Monoclinic Zr2GaSi3 from first principles

Zr2GaSi3 was modelled from Zr2GeSi3 (C2/m; itself made from ZrSi2 by substitution) by replacing Ge by Ga.

Method
Quantum ESPRESSO relaxed the cell in PBE, with GBRV 1.5 ultrasoft PBE pseudopotentials, cutoffs of 50 Ry for the orbitals and 400 Ry for the density, and Gaussian smearing of 0.1 eV. A copy was also relaxed with the machine-learned potential PET-OMat-S.

Computing times, on virtual CPUs of a shared server
Method | k-points | One run
PBE (Quantum ESPRESSO) | 8×4×8 | 2.9 min on 16 CPUs
PET-OMat-S | n/a | under 1 s on 1 CPU
One run is the wall time to compute the 12-atom cell from scratch, at fixed geometry with those k-points, plus any analysis of its bands, orbitals and charges, which differs between methods.

The density of states is a broadened average over interpolated bands, and can be 20% or more from the value at the Fermi level itself.

Properties
Method | Formation energy (eV/atom) | Volume per atom (Å³) | Bulk modulus (GPa) | Density of states within 0.4 eV of E_F (states/eV per atom)
PBE | −0.645 | 17.15 | n/a | 0.29
PET-OMat-S | −0.621 | 17.18 | 114 | n/a

It has no band gap in PBE, and the states at the Fermi level are mainly Zr d.

Stability
At 0 K, PET-OMat-S finds no imaginary vibration in a supercell of 24 atoms.

Structure
Monoclinic, C2/m (No. 12), with a = 14.775 Å, b = 3.752 Å, c = 7.426 Å, β = 90.0°
Si 4i (0.4474, 0, 0.126), 4i (0.7508, 0, 0.121), 4i (0.5571, 0, 0.376)
Ga 4i (0.2496, 0, 0.372)
Zr 4i (0.1019, 0, 0.121), 4i (0.0990, 0, 0.630)